Relaxed structures: In6P2As3Sb

In In6P2As3Sb, every In atom was replaced by Al or Ga. Each began in the structure of In6P2As3Sb, and the atoms and the lattice relaxed within its symmetry.

In6P2As3Sb (Pmm2), relaxed in r2SCAN+rVV10:
{"group": "Pmm2", "cell": {"a": 4.303, "b": 12.952, "c": 6.072}, "sites": [["As", "1c", 0.5, 0, 0.9971], ["As", "2h", 0.5, 0.3241, 0.0005], ["In", "1a", 0, 0, 0.2499], ["In", "1d", 0.5, 0.5, 0.784], ["In", "2g", 0, 0.3175, 0.2499], ["In", "2h", 0.5, 0.163, 0.7351], ["P", "2g", 0, 0.1595, 0.5001], ["Sb", "1b", 0, 0.5, 0.4978]]}

Al6P2As3Sb (Pmm2), relaxed in r2SCAN+rVV10:
{"group": "Pmm2", "cell": {"a": 4.016, "b": 12.078, "c": 5.66}, "sites": [["Al", "1a", 0, 0, 0.2512], ["Al", "1d", 0.5, 0.5, 0.7868], ["Al", "2g", 0, 0.3158, 0.2483], ["Al", "2h", 0.5, 0.1625, 0.7345], ["As", "1c", 0.5, 0, 0.9976], ["As", "2h", 0.5, 0.3231, 0.0004], ["P", "2g", 0, 0.1591, 0.5], ["Sb", "1b", 0, 0.5, 0.498]]}

Ga6P2As3Sb (Pmm2), relaxed in r2SCAN+rVV10:
{"group": "Pmm2", "cell": {"a": 3.998, "b": 12.016, "c": 5.631}, "sites": [["As", "1c", 0.5, 0, 0.9975], ["As", "2h", 0.5, 0.3238, 0.0007], ["Ga", "1a", 0, 0, 0.2518], ["Ga", "1d", 0.5, 0.5, 0.7848], ["Ga", "2g", 0, 0.3164, 0.2492], ["Ga", "2h", 0.5, 0.1629, 0.734], ["P", "2g", 0, 0.1594, 0.4992], ["Sb", "1b", 0, 0.5, 0.4995]]}

Ga6P2As3Sb (Pmm2), held on the lattice of In6P2As3Sb, relaxed in r2SCAN:
{"group": "Pmm2", "cell": {"a": 4.32, "b": 13.01, "c": 6.105}, "sites": [["As", "1c", 0.5, 0, 0.9971], ["As", "2h", 0.5, 0.3245, 0.0013], ["Ga", "1a", 0, 0, 0.2539], ["Ga", "1d", 0.5, 0.5, 0.7798], ["Ga", "2g", 0, 0.3158, 0.2492], ["Ga", "2h", 0.5, 0.1624, 0.7367], ["P", "2g", 0, 0.1597, 0.496], ["Sb", "1b", 0, 0.5, 0.5031]]}

Ga6P2As3Sb (Pmm2), held on the lattice of In6P2As3Sb, relaxed in PBEsol:
{"group": "Pmm2", "cell": {"a": 4.3, "b": 12.956, "c": 6.073}, "sites": [["As", "1c", 0.5, 0, 0.9973], ["As", "2h", 0.5, 0.3246, 0.0011], ["Ga", "1a", 0, 0, 0.254], ["Ga", "1d", 0.5, 0.5, 0.7805], ["Ga", "2g", 0, 0.3157, 0.2494], ["Ga", "2h", 0.5, 0.1624, 0.736], ["P", "2g", 0, 0.1597, 0.4963], ["Sb", "1b", 0, 0.5, 0.5025]]}

Ga6P2As3Sb (Pmm2), held on the lattice of In6P2As3Sb, relaxed in r2SCAN+rVV10:
{"group": "Pmm2", "cell": {"a": 4.303, "b": 12.953, "c": 6.073}, "sites": [["As", "1c", 0.5, 0, 0.9971], ["As", "2h", 0.5, 0.3245, 0.0012], ["Ga", "1a", 0, 0, 0.2537], ["Ga", "1d", 0.5, 0.5, 0.7802], ["Ga", "2g", 0, 0.3158, 0.2492], ["Ga", "2h", 0.5, 0.1625, 0.7365], ["P", "2g", 0, 0.1597, 0.4962], ["Sb", "1b", 0, 0.5, 0.5027]]}
